Relaxed structures: Hf2Ge

Superlattices of Hf2Ge and Hf2Ga were built with (001) interfaces. Each has n planes of Ge and then n of Ga, and n was varied. Each stands free: its atoms and lattice relaxed, so the two kinds of layer share one in-plane lattice. The two pure crystals are given unstrained, in the same structure.

Hf2Ge (I4/mcm), relaxed in AM05 (VASP):
{"group": "I4/mcm", "cell": {"a": 6.551, "c": 5.245}, "sites": [["Ge", "4a", 0, 0, 0.25], ["Hf", "8h", 0.1552, 0.3448, 0.5]]}

Hf4GaGe (P4/nbm), 1 + 1 superlattice, relaxed in PBEsol (GPAW):
{"group": "P4/nbm", "origin": 2, "cell": {"a": 6.605, "c": 5.246}, "sites": [["Ga", "2a", 0.25, 0.25, 0], ["Ge", "2b", 0.25, 0.25, 0.5], ["Hf", "8m", 0.0955, 0.5955, 0.7476]]}

Hf4GaGe (P4/nbm), 1 + 1 superlattice, relaxed in AM05 (VASP):
{"group": "P4/nbm", "origin": 2, "cell": {"a": 6.584, "c": 5.23}, "sites": [["Ga", "2a", 0.25, 0.25, 0], ["Ge", "2b", 0.25, 0.25, 0.5], ["Hf", "8m", 0.0953, 0.5953, 0.7489]]}

Hf4GaGe (P4/mbm), 2 + 2 superlattice, relaxed in PBEsol (GPAW):
{"group": "P4/mbm", "cell": {"a": 6.608, "c": 10.479}, "sites": [["Ga", "4e", 0, 0, 0.1239], ["Ge", "4e", 0, 0, 0.3731], ["Hf", "4g", 0.1536, 0.6536, 0], ["Hf", "4h", 0.1554, 0.6554, 0.5], ["Hf", "8k", 0.1544, 0.3456, 0.2501]]}

Hf2Ga (I4/mcm), relaxed in r2SCAN (VASP):
{"group": "I4/mcm", "cell": {"a": 6.664, "c": 5.265}, "sites": [["Ga", "4a", 0, 0, 0.25], ["Hf", "8h", 0.1543, 0.3457, 0.5]]}

Hf2Ga (I4/mcm), relaxed in PBEsol (GPAW):
{"group": "I4/mcm", "cell": {"a": 6.633, "c": 5.26}, "sites": [["Ga", "4a", 0, 0, 0.25], ["Hf", "8h", 0.1538, 0.3462, 0.5]]}
